Relaxed structures: HfZr4C5

One point defect at a time was put into HfZr4C5: C vacancy (next to 4 Hf and 2 Zr); Zr-on-Hf antisite; C interstitial. The perfect cell has 50 atoms. Its lattice was held, and the atoms relaxed.

HfZr4C5 (I4/mmm), relaxed in PBEsol:
{"group": "I4/mmm", "cell": {"a": 3.293, "c": 23.276}, "sites": [["C", "2b", 0, 0, 0.5], ["C", "4e", 0, 0, 0.0992], ["C", "4e", 0, 0, 0.3002], ["Hf", "2a", 0, 0, 0], ["Zr", "4e", 0, 0, 0.1998], ["Zr", "4e", 0, 0, 0.4005]]}

A neutral C vacancy (next to 4 Hf and 2 Zr) in HfZr4C5 (I4/mmm), 50-atom cell, relaxed in PBEsol:
{"group": "I4/m", "cell": {"a": 7.364, "c": 23.276}, "sites": [["C", "4e", 0, 0, 0.0994], ["C", "4e", 0, 0, 0.3017], ["C", "8h", 0.0971, 0.6986, 0], ["C", "16i", 0.0996, 0.6999, 0.1999], ["C", "16i", 0.0999, 0.7023, 0.4017], ["Hf", "2a", 0, 0, 0], ["Hf", "8h", 0.1043, 0.6887, 0.5], ["Zr", "4e", 0, 0, 0.1992], ["Zr", "4e", 0, 0, 0.3966], ["Zr", "16i", 0.1002, 0.6988, 0.2997], ["Zr", "16i", 0.1025, 0.7006, 0.0998]]}

A neutral C vacancy (next to 4 Hf and 2 Zr) in HfZr4C5 (I4/mmm), 50-atom cell, relaxed in r2SCAN:
{"group": "I4/m", "cell": {"a": 7.429, "c": 23.475}, "sites": [["C", "4e", 0, 0, 0.1982], ["C", "4e", 0, 0, 0.4007], ["C", "8h", 0.0969, 0.6986, 0.5], ["C", "16i", 0.0995, 0.6999, 0.3001], ["C", "16i", 0.1, 0.7025, 0.0981], ["Hf", "2b", 0, 0, 0.5], ["Hf", "8h", 0.1048, 0.6876, 0], ["Zr", "4e", 0, 0, 0.1036], ["Zr", "4e", 0, 0, 0.3009], ["Zr", "16i", 0.1002, 0.6987, 0.2004], ["Zr", "16i", 0.1029, 0.7005, 0.4003]]}

A neutral Zr-on-Hf antisite in HfZr4C5 (I4/mmm), 50-atom cell, relaxed in PBEsol:
{"group": "I4/m", "cell": {"a": 7.364, "c": 23.276}, "sites": [["C", "2b", 0, 0, 0.5], ["C", "4e", 0, 0, 0.0998], ["C", "4e", 0, 0, 0.3002], ["C", "8h", 0.1005, 0.6984, 0], ["C", "16i", 0.1, 0.6999, 0.1999], ["C", "16i", 0.1001, 0.7001, 0.4008], ["Hf", "8h", 0.1002, 0.7003, 0.5], ["Zr", "2a", 0, 0, 0], ["Zr", "4e", 0, 0, 0.1999], ["Zr", "4e", 0, 0, 0.4005], ["Zr", "16i", 0.1, 0.7, 0.3002], ["Zr", "16i", 0.1, 0.6998, 0.0996]]}

A neutral Zr-on-Hf antisite in HfZr4C5 (I4/mmm), 50-atom cell, relaxed in r2SCAN:
{"group": "I4/m", "cell": {"a": 7.429, "c": 23.475}, "sites": [["C", "2b", 0, 0, 0.5], ["C", "4e", 0, 0, 0.0997], ["C", "4e", 0, 0, 0.3002], ["C", "8h", 0.1005, 0.6982, 0], ["C", "16i", 0.1, 0.6999, 0.1999], ["C", "16i", 0.1001, 0.7001, 0.4009], ["Hf", "8h", 0.1001, 0.7003, 0.5], ["Zr", "2a", 0, 0, 0], ["Zr", "4e", 0, 0, 0.1999], ["Zr", "4e", 0, 0, 0.4005], ["Zr", "16i", 0.1, 0.7, 0.3002], ["Zr", "16i", 0.1001, 0.6998, 0.0995]]}

A neutral C interstitial in HfZr4C5 (I4/mmm), 50-atom cell, relaxed in PBEsol:
51
Lattice="-6.5864 3.2932 0 3.2932 6.5864 0 4.9398 1.6466 -11.6379" pbc="T T T"
C 3.296 3.298 -11.628
Hf 1.651 8.233 -11.624
Zr 3.324 3.339 -9.372
C 4.979 4.966 -9.408
Zr 0.041 6.599 -9.363
Zr 0.061 9.948 -9.366
Zr 0.037 3.317 -9.329
C -1.624 4.979 -9.331
C 1.675 4.962 -9.332
Zr 3.314 6.621 -9.345
C 1.683 8.261 -9.345
C 4.981 8.287 -9.323
Zr -1.42 8.366 -7.229
Zr 1.651 1.672 -6.979
C 0.023 3.337 -6.988
Zr -1.594 4.965 -6.988
Zr 1.65 4.994 -6.982
C 0.033 6.613 -7.014
C 3.336 6.683 -7.046
Zr 1.703 8.261 -7.007
C 0.071 9.959 -7.014
C 3.405 3.471 -6.788
C 3.731 4.507 -5.825
C -1.817 8.123 -4.858
Zr -0.009 6.556 -4.665
Zr 3.23 6.579 -4.67
C 1.614 8.221 -4.658
Zr -0.002 9.848 -4.673
C 1.582 1.571 -4.64
Zr -0.023 3.278 -4.644
C -1.686 4.896 -4.643
C 1.555 4.926 -4.612
Zr -3.417 6.362 -4.425
Zr 1.597 1.584 -2.287
C -3.331 3.246 -2.328
C -0.022 3.268 -2.31
Zr -1.647 4.904 -2.287
Zr 1.62 4.927 -2.304
C -0.031 6.577 -2.319
C 3.266 6.563 -2.318
Zr -1.682 8.201 -2.285
Zr 1.613 8.22 -2.329
C -3.311 6.553 -2.245
Hf -3.292 3.293 -0.006
Hf 0.005 3.3 -0.026
C -4.937 4.934 -0.006
C -1.641 4.943 -0.009
C 1.647 4.952 -0.01
Hf 0.006 6.593 -0.007
Hf 3.293 6.59 -0.013
C -1.646 8.236 -0.021
